Computed properties of SnCdTiTe4 (R3m)

This crystal was modelled from SnHgTiTe4 (R3m; itself made from SnSb2Te4 by substitution) by replacing Hg by Cd.

Method
Structure relaxed by rVV10 in our DFT code. Also run on that structure: LDA (VASP).

Computing times, on virtual CPUs of a shared Intel Xeon (Granite Rapids) server
Method | k-points | One run
rVV10 (our DFT code) | 10×10×10 | 2.5 min on 16 CPUs
LDA (VASP) | 10×10×10 | not given
r2SCAN (our DFT code) | 10×10×10 | 3.7 min on 8 CPUs
One run is the wall time to compute the 7-atom cell from scratch, at fixed geometry with those k-points, plus any analysis of its bands, orbitals and charges, which differs between methods.

The density of states is a broadened average over interpolated bands, and can be 20% or more from the value at the Fermi level itself. Bulk SnCdTiTe4 was computed with parallel spins. At its relaxed geometry under rVV10, one antiparallel start ends within 15 meV per magnetic atom, so the true order is left open. The geometry comes from the rVV10 functional, which tends to make lattice constants too large, by up to about 3%.

Structure
Trigonal, R3m (No. 160, hexagonal axes), with a = 4.195 Å, c = 42.708 Å
Ti 3a (0, 0, 0.5728)
Sn 3a (0, 0, 0.0022)
Te 3a (0, 0, 0.1327), 3a (0, 0, 0.8711), 3a (0, 0, 0.2778), 3a (0, 0, 0.7109)
Cd 3a (0, 0, 0.4325)

Properties
Property | rVV10 | LDA
Formation energy (eV/atom) | −0.334 | n/a
Spin moment per atom (μB) | 0.06 | 0.05
Volume per atom (Å³) | 30.99 | n/a
Density of states at E_F (states/eV per atom) | 0.50 | 0.56

It has no band gap in rVV10, and the states at the Fermi level are mainly Ti d and Te p.